Relaxed structures: TaPd8

In TaPd8, every Ta atom was replaced by Zr or Hf. Each began in the structure of TaPd8, and the atoms and the lattice relaxed within its symmetry.

TaPd8 (I4/mmm), relaxed in PBEsol (our DFT code):
{"group": "I4/mmm", "cell": {"a": 8.239, "c": 3.899}, "sites": [["Pd", "8h", 0.1638, 0.1638, 0.5], ["Pd", "8i", 0, 0.3299, 0], ["Ta", "2a", 0, 0, 0]]}

TaPd8 (I4/mmm), relaxed in AM05 (VASP):
{"group": "I4/mmm", "cell": {"a": 8.227, "c": 3.893}, "sites": [["Pd", "8h", 0.1638, 0.1638, 0.5], ["Pd", "8i", 0, 0.3299, 0], ["Ta", "2a", 0, 0, 0]]}

TaPd8 (I4/mmm), relaxed in MS-B86bl (VASP):
{"group": "I4/mmm", "cell": {"a": 8.277, "c": 3.91}, "sites": [["Pd", "8h", 0.1634, 0.1634, 0.5], ["Pd", "8i", 0, 0.3296, 0], ["Ta", "2a", 0, 0, 0]]}

TaPd8 (I4/mmm), relaxed in r2SCAN+rVV10 (our DFT code):
{"group": "I4/mmm", "cell": {"a": 8.265, "c": 3.908}, "sites": [["Pd", "8h", 0.1636, 0.1636, 0.5], ["Pd", "8i", 0, 0.3296, 0], ["Ta", "2a", 0, 0, 0]]}

TaPd8 (I4/mmm), relaxed in HSE06 (our DFT code):
{"group": "I4/mmm", "cell": {"a": 8.254, "c": 3.967}, "sites": [["Pd", "8h", 0.1631, 0.1631, 0.5], ["Pd", "8i", 0, 0.3277, 0], ["Ta", "2a", 0, 0, 0]]}

TaPd8 (I4/mmm), relaxed in vdW-DF-C09 (SIESTA):
{"group": "I4/mmm", "cell": {"a": 8.243, "c": 3.907}, "sites": [["Pd", "8h", 0.1639, 0.1639, 0.5], ["Pd", "8i", 0, 0.33, 0], ["Ta", "2a", 0, 0, 0]]}

ZrPd8 (I4/mmm), relaxed in MS-B86bl (VASP):
{"group": "I4/mmm", "cell": {"a": 8.361, "c": 3.935}, "sites": [["Pd", "8h", 0.1668, 0.1668, 0.5], ["Pd", "8i", 0, 0.333, 0], ["Zr", "2a", 0, 0, 0]]}

ZrPd8 (I4/mmm), relaxed in r2SCAN+rVV10 (our DFT code):
{"group": "I4/mmm", "cell": {"a": 8.334, "c": 3.94}, "sites": [["Pd", "8h", 0.1668, 0.1668, 0.5], ["Pd", "8i", 0, 0.3327, 0], ["Zr", "2a", 0, 0, 0]]}

HfPd8 (I4/mmm), relaxed in PBEsol (our DFT code):
{"group": "I4/mmm", "cell": {"a": 8.3, "c": 3.913}, "sites": [["Hf", "2a", 0, 0, 0], ["Pd", "8h", 0.1664, 0.1664, 0.5], ["Pd", "8i", 0, 0.3326, 0]]}

HfPd8 (I4/mmm), relaxed in AM05 (VASP):
{"group": "I4/mmm", "cell": {"a": 8.283, "c": 3.907}, "sites": [["Hf", "2a", 0, 0, 0], ["Pd", "8h", 0.1662, 0.1662, 0.5], ["Pd", "8i", 0, 0.3324, 0]]}

HfPd8 (I4/mmm), relaxed in MS-B86bl (VASP):
{"group": "I4/mmm", "cell": {"a": 8.34, "c": 3.921}, "sites": [["Hf", "2a", 0, 0, 0], ["Pd", "8h", 0.1659, 0.1659, 0.5], ["Pd", "8i", 0, 0.3322, 0]]}

HfPd8 (I4/mmm), relaxed in r2SCAN+rVV10 (our DFT code):
{"group": "I4/mmm", "cell": {"a": 8.323, "c": 3.928}, "sites": [["Hf", "2a", 0, 0, 0], ["Pd", "8h", 0.1662, 0.1662, 0.5], ["Pd", "8i", 0, 0.3321, 0]]}

HfPd8 (I4/mmm), relaxed in HSE06 (our DFT code):
{"group": "I4/mmm", "cell": {"a": 8.342, "c": 3.976}, "sites": [["Hf", "2a", 0, 0, 0], ["Pd", "8h", 0.1659, 0.1659, 0.5], ["Pd", "8i", 0, 0.3311, 0]]}

HfPd8 (I4/mmm), relaxed in vdW-DF-C09 (SIESTA):
{"group": "I4/mmm", "cell": {"a": 8.304, "c": 3.919}, "sites": [["Hf", "2a", 0, 0, 0], ["Pd", "8h", 0.1663, 0.1663, 0.5], ["Pd", "8i", 0, 0.3324, 0]]}
